Relaxed structures: BaAg2Sb2

Films of BaAg2Sb2 with (110) faces were cut to different thicknesses. Each has the bulk's composition, and bare surfaces. Indices refer to the conventional cell of the ordered crystal (Cmme). On the tetragonal axes of the simpler crystal in which Ag and Ba aren't told apart, (110) is of the type {100}. The in-plane lattice was held at the bulk's, and all atoms relaxed.

BaAg2Sb2 (P4/nmm), relaxed in PBEsol:
{"group": "P4/nmm", "origin": 2, "cell": {"a": 4.749, "c": 11.58}, "sites": [["Ag", "2a", 0.25, 0.75, 0], ["Ag", "2c", 0.25, 0.25, 0.3648], ["Ba", "2c", 0.25, 0.25, 0.7602], ["Sb", "2b", 0.25, 0.75, 0.5], ["Sb", "2c", 0.25, 0.25, 0.1314]]}

BaAg2Sb2 (P4/nmm), relaxed in r2SCAN+SOC:
{"group": "P4/nmm", "origin": 2, "cell": {"a": 4.822, "c": 11.739}, "sites": [["Ag", "2a", 0.25, 0.75, 0], ["Ag", "2c", 0.25, 0.25, 0.3655], ["Ba", "2c", 0.25, 0.25, 0.7598], ["Sb", "2b", 0.25, 0.75, 0.5], ["Sb", "2c", 0.25, 0.25, 0.1324]]}

The (110) surface of BaAg2Sb2 (P4/nmm), 4.8 Å film, relaxed in r2SCAN:
10
Lattice="11.7541 0 0 0 4.8191 0 0 0 15.3865" pbc="T T F"
Sb 5.807 0.025 6.148
Sb 1.768 2.421 6.596
Ba 8.422 2.422 6.554
Ag 4.606 2.432 6.671
Ag 0.42 0.011 7.048
Ag 11.334 2.42 8.338
Ag 7.148 4.818 8.715
Ba 3.332 0.009 8.832
Sb 9.986 0.011 8.79
Sb 5.948 2.407 9.238

The (110) surface of BaAg2Sb2 (P4/nmm), 4.8 Å film, relaxed in PBEsol:
10
Lattice="11.5809 0 0 0 4.7487 0 0 0 15.3865" pbc="T T F"
Sb 5.735 0.01 6.179
Sb 1.748 2.385 6.575
Ba 8.299 2.385 6.57
Ag 4.525 2.384 6.681
Ag 0.416 0.011 7.063
Ag 11.165 2.385 8.323
Ag 7.056 0.012 8.706
Ba 3.282 0.011 8.816
Sb 9.833 0.011 8.812
Sb 5.846 2.386 9.208

The (110) surface of BaAg2Sb2 (P4/nmm), 4.8 Å film, relaxed in r2SCAN+SOC:
10
Lattice="11.7388 0 0 0 4.8214 0 0 0 15.3865" pbc="T T F"
Sb 5.801 0.016 6.143
Sb 1.767 2.422 6.59
Ba 8.404 2.422 6.558
Ag 4.603 2.426 6.669
Ag 0.421 0.011 7.053
Ag 11.318 2.422 8.334
Ag 7.136 0.007 8.717
Ba 3.335 0.01 8.828
Sb 9.972 0.011 8.796
Sb 5.938 2.417 9.244

The (110) surface of BaAg2Sb2 (P4/nmm), 7.2 Å film, relaxed in r2SCAN:
15
Lattice="11.7541 0 0 0 4.8191 0 0 0 17.7729" pbc="T T F"
Sb 5.92 0.013 6.336
Sb 1.504 2.423 6.331
Ag 4.291 2.423 6.477
Ba 8.707 2.423 6.587
Ag 0.259 0.013 6.938
Ba 3.078 0.013 8.886
Ag 7.209 0.013 8.886
Sb 10.015 0.013 8.886
Ag 0.161 2.423 8.886
Sb 5.826 2.423 8.886
Ag 0.259 0.013 10.835
Ba 8.707 2.423 11.186
Ag 4.291 2.423 11.296
Sb 5.92 0.013 11.436
Sb 1.504 2.423 11.441

The (110) surface of BaAg2Sb2 (P4/nmm), 7.2 Å film, relaxed in PBEsol:
15
Lattice="11.5809 0 0 0 4.7487 0 0 0 17.7729" pbc="T T F"
Sb 5.826 0.013 6.363
Sb 1.491 2.387 6.358
Ag 4.24 2.387 6.514
Ba 8.573 2.387 6.615
Ag 0.249 0.013 6.941
Ba 3.021 0.013 8.886
Ag 7.124 0.013 8.886
Sb 9.889 0.013 8.886
Ag 0.128 2.387 8.886
Sb 5.733 2.387 8.886
Ag 0.249 0.013 10.832
Ba 8.573 2.387 11.158
Ag 4.24 2.387 11.259
Sb 5.826 0.013 11.41
Sb 1.491 2.387 11.415

The (110) surface of BaAg2Sb2 (P4/nmm), 7.2 Å film, relaxed in r2SCAN+SOC:
15
Lattice="11.7388 0 0 0 4.8214 0 0 0 17.7729" pbc="T T F"
Sb 5.916 0.013 6.324
Sb 1.506 2.424 6.336
Ag 4.294 2.424 6.473
Ba 8.694 2.424 6.591
Ag 0.257 0.013 6.95
Ba 3.08 0.013 8.886
Ag 7.182 0.013 8.886
Sb 9.986 0.013 8.886
Ag 0.168 2.424 8.886
Sb 5.815 2.424 8.886
Ag 0.257 0.013 10.823
Ba 8.694 2.424 11.182
Ag 4.294 2.424 11.3
Sb 5.916 0.013 11.449
Sb 1.506 2.424 11.437

The (110) surface of BaAg2Sb2 (P4/nmm), 9.5 Å film, relaxed in r2SCAN:
20
Lattice="11.7541 0 0 0 4.8191 0 0 0 20.1594" pbc="T T F"
Sb 5.896 0.015 6.322
Sb 1.471 2.425 6.294
Ag 4.27 2.425 6.443
Ba 8.841 2.425 6.628
Ag 0.217 0.015 6.872
Ba 2.997 0.015 8.785
Ag 7.338 0.015 8.798
Ag 0.058 2.425 8.8
Sb 5.852 2.425 8.821
Sb 10.113 0.015 8.934
Sb 1.641 2.425 11.226
Sb 5.902 0.015 11.338
Ag 11.696 0.015 11.36
Ag 4.416 2.425 11.362
Ba 8.757 2.425 11.374
Ag 11.538 2.425 13.288
Ba 2.913 0.015 13.531
Ag 7.484 0.015 13.717
Sb 5.858 2.425 13.837
Sb 10.283 0.015 13.866

The (110) surface of BaAg2Sb2 (P4/nmm), 9.5 Å film, relaxed in PBEsol:
20
Lattice="11.5809 0 0 0 4.7487 0 0 0 20.1594" pbc="T T F"
Sb 1.471 2.39 6.33
Sb 5.808 0.015 6.381
Ag 4.229 2.39 6.504
Ba 8.71 2.39 6.675
Ag 0.21 0.015 6.892
Ba 2.946 0.015 8.81
Ag 7.256 0.015 8.822
Ag 0.052 2.39 8.8
Sb 5.771 2.39 8.852
Sb 9.993 0.015 8.963
Sb 1.588 2.39 11.196
Sb 5.809 0.015 11.307
Ag 4.325 2.39 11.337
Ba 8.635 2.39 11.349
Ag 11.529 0.015 11.36
Ag 11.371 2.389 13.267
Ba 2.871 0.015 13.485
Ag 7.352 0.015 13.655
Sb 10.11 0.015 13.83
Sb 5.773 2.39 13.779

The (110) surface of BaAg2Sb2 (P4/nmm), 9.5 Å film, relaxed in r2SCAN+SOC:
20
Lattice="11.7388 0 0 0 4.8214 0 0 0 20.1594" pbc="T T F"
Sb 5.904 0.015 6.295
Sb 1.479 2.426 6.293
Ag 4.278 2.426 6.439
Ba 8.826 2.426 6.628
Ag 0.221 0.015 6.884
Ba 3.005 0.015 8.783
Ag 7.32 0.015 8.784
Ag 0.058 2.426 8.793
Sb 5.842 2.426 8.826
Sb 10.096 0.015 8.941
Sb 1.643 2.426 11.218
Sb 5.897 0.015 11.333
Ag 11.68 0.015 11.367
Ag 4.419 2.426 11.375
Ba 8.734 2.426 11.376
Ag 11.517 2.426 13.275
Ba 2.913 0.015 13.531
Ag 7.461 0.015 13.72
Sb 10.26 0.015 13.867
Sb 5.835 2.426 13.864
